Relaxed structures: AlTaO4

Films of AlTaO4 with (010) faces were cut to different thicknesses. Each has the bulk's composition, and bare surfaces. The in-plane lattice was held at the bulk's, and all atoms relaxed.

AlTaO4 (Pbcn), relaxed in PBE (Quantum ESPRESSO):
{"group": "Pbcn", "cell": {"a": 4.5, "b": 11.365, "c": 4.793}, "sites": [["Al", "4c", 0, 0.4349, 0.25], ["O", "8d", 0.2258, 0.3126, 0.0803], ["O", "8d", 0.2334, 0.4423, 0.5776], ["Ta", "4c", 0, 0.1684, 0.25]]}

The (010) surface of AlTaO4 (Pbcn), 5.7 Å film, relaxed in PBE (Quantum ESPRESSO):
12
Lattice="4.7935 0 0 0 4.5002 0 0 0 17.2683" pbc="T T F"
O 4.65 1.062 6.424
O 2.54 3.438 6.424
Al 1.198 0 7.062
Ta 3.595 2.25 7.448
O 2.076 1.186 8.043
O 0.321 3.314 8.043
O 4.472 1.186 9.226
O 2.718 3.314 9.226
Ta 1.198 2.25 9.82
Al 3.595 0 10.206
O 2.253 1.062 10.844
O 0.144 3.438 10.844

The (010) surface of AlTaO4 (Pbcn), 11.4 Å film, relaxed in PBE (Quantum ESPRESSO):
24
Lattice="4.7935 0 0 0 4.5002 0 0 0 22.9648" pbc="T T F"
O 0.081 1.284 6.41
O 2.316 3.216 6.41
Al 1.198 0 7.097
Ta 3.595 2.25 7.4
O 2.5 0.79 8.019
O 4.69 3.71 8.019
O 4.75 1.445 9.262
O 2.44 3.055 9.262
Al 3.595 0 9.448
Ta 1.198 2.25 10.498
O 2.559 0.795 10.796
O 4.632 3.706 10.796
O 0.162 1.456 12.169
O 2.235 3.045 12.169
Ta 3.595 0 12.466
Al 1.198 2.25 13.517
O 2.354 0.805 13.703
O 0.043 3.695 13.703
O 0.103 1.46 14.946
O 2.294 3.04 14.946
Ta 1.198 0 15.564
Al 3.595 2.25 15.868
O 2.477 0.966 16.555
O 4.713 3.534 16.555

The (010) surface of AlTaO4 (Pbcn), 17.1 Å film, relaxed in PBE (Quantum ESPRESSO):
36
Lattice="4.7935 0 0 0 4.5002 0 0 0 28.6612" pbc="T T F"
O 0.081 1.283 6.417
O 2.316 3.217 6.417
Al 1.198 0 7.11
Ta 3.595 2.25 7.405
O 2.503 0.792 8.025
O 4.687 3.708 8.025
O 4.77 1.433 9.271
O 2.42 3.067 9.271
Al 3.595 0 9.441
Ta 1.198 2.25 10.528
O 2.62 0.851 10.797
O 4.57 3.65 10.797
O 0.343 1.286 12.187
O 2.054 3.214 12.187
Ta 3.595 0 12.432
Al 1.198 2.25 13.578
O 2.767 1.193 13.689
O 4.423 3.308 13.689
O 0.371 1.193 14.972
O 2.026 3.308 14.972
Al 3.595 2.25 15.084
Ta 1.198 0 16.229
O 2.74 1.286 16.474
O 4.45 3.214 16.474
O 0.223 0.851 17.864
O 2.173 3.65 17.864
Ta 3.595 2.25 18.134
Al 1.198 0 19.22
O 2.373 1.433 19.39
O 0.023 3.067 19.39
O 0.107 0.792 20.637
O 2.29 3.708 20.637
Ta 1.198 2.25 21.256
Al 3.595 0 21.551
O 2.478 1.283 22.244
O 4.712 3.217 22.244
